Computed properties of Ba2Ca2Ag4BiSb3 (Cm)

This crystal was modelled from BaCaAu2Sb2 (P-3m1) by replacing 25% of the Sb by Bi in an ordered pattern, then replacing Au by Ag.

We optimised the atoms and lattice with plane-wave PBEsol in VASP, keeping the symmetry. For comparison we relaxed it with the machine-learned potential PET-MAD-S 1.6.

Computing times, on virtual CPUs of a shared Intel Xeon server
Method | k-points | One run
PBEsol (VASP) | 7×5×7 | 3.6 min on 12 CPUs
PET-MAD-S 1.6 | n/a | under 1 s on 1 CPU
One run is the wall time to compute the 12-atom cell from scratch, at fixed geometry with those k-points, plus any analysis of its bands, orbitals and charges, which differs between methods.

The density of states is a broadened average over interpolated bands, and can be 20% or more from the value at the Fermi level itself.

The crystal is monoclinic (Cm). Its primitive cell in POSCAR format:
Ba2Ca2Ag4BiSb3
1.0
-2.3888 4.1375 0
-7.1647 -4.1366 0.0013
4.7753 -0.0013 8.3204
Ca Bi Sb Ba Ag
2 1 3 2 4
Direct
0.2523 0.2574 0.5047
0.7506 0.7455 0.5011
0.8746 0.2075 0.7492
0.372 0.7058 0.744
0.1442 0.811 0.2884
0.641 0.3073 0.282
0.9999 0.9964 0.9998
0.5008 0.5047 0.0016
0.6471 0.9806 0.2942
0.1399 0.4729 0.2798
0.3346 0.9957 0.6692
0.843 0.5152 0.6861

Property | Method and value
Formation energy (eV/atom) | PBEsol gives −0.729, PET-MAD-S 1.6 gives −0.841
Volume per atom (Å³) | PBEsol gives 27.41, PET-MAD-S 1.6 gives 28.89
Bulk modulus (GPa) | PET-MAD-S 1.6 gives 43
Density of states within 0.4 eV of E_F (states/eV per atom) | PBEsol gives 0.11

It has no band gap in PBEsol.

At 0 K, PET-MAD-S 1.6 finds no imaginary vibration in a supercell of 48 atoms.